Relaxed structures: YInAlN3

Shear strain was applied to YInAlN3 between [100] and [010]. The strain is the decrease of the right angle between them, in hundredths of a radian. Indices refer to the conventional cell of the ordered crystal (P21). Only the atoms relaxed in the strained cells.

YInAlN3 (P21), +1.2% shear strain between [100] and [010], relaxed in PBEsol (Quantum ESPRESSO):
12
Lattice="-2.9997 -0.018 5.2621 -0.032 -5.3297 0 6.0477 0.0363 0" pbc="T T T"
Al 2.072 -2.597 0.008
N 2.216 -4.478 0.105
N 4.936 -4.817 1.572
Y 5.017 -2.499 1.641
N 1.167 -2.068 1.586
In 1.041 -5.231 1.738
In 1.966 -2.559 3.525
Y -2.009 -5.203 3.621
N 1.839 -4.731 3.678
N -1.933 -2.194 3.687
N 0.784 -1.821 5.159
Al 0.93 -5.268 5.254

YInAlN3 (P21), +2.4% shear strain between [100] and [010], relaxed in PBEsol (Quantum ESPRESSO):
12
Lattice="-2.9997 -0.036 5.2621 -0.064 -5.3297 0 6.0477 0.0726 0" pbc="T T T"
Al 2.057 -2.585 0.008
N 2.185 -4.464 0.105
N 4.905 -4.788 1.57
Y 5.005 -2.471 1.641
N 1.153 -2.06 1.587
In 1.013 -5.225 1.738
In 1.953 -2.546 3.525
Y -2.036 -5.214 3.621
N 1.81 -4.72 3.679
N -1.948 -2.205 3.685
N 0.768 -1.816 5.159
Al 0.9 -5.262 5.254

YInAlN3 (P21), +3.6% shear strain between [100] and [010], relaxed in PBEsol (Quantum ESPRESSO):
12
Lattice="-2.9997 -0.054 5.2621 -0.096 -5.3297 0 6.0477 0.1088 0" pbc="T T T"
Al 2.042 -2.572 0.008
N 2.153 -4.451 0.106
N 4.875 -4.758 1.569
Y 4.993 -2.442 1.641
N 1.14 -2.052 1.588
In 0.985 -5.22 1.738
In 1.941 -2.534 3.524
Y -2.064 -5.225 3.621
N 1.78 -4.71 3.68
N -1.962 -2.217 3.683
N 0.752 -1.811 5.16
Al 0.869 -5.255 5.254
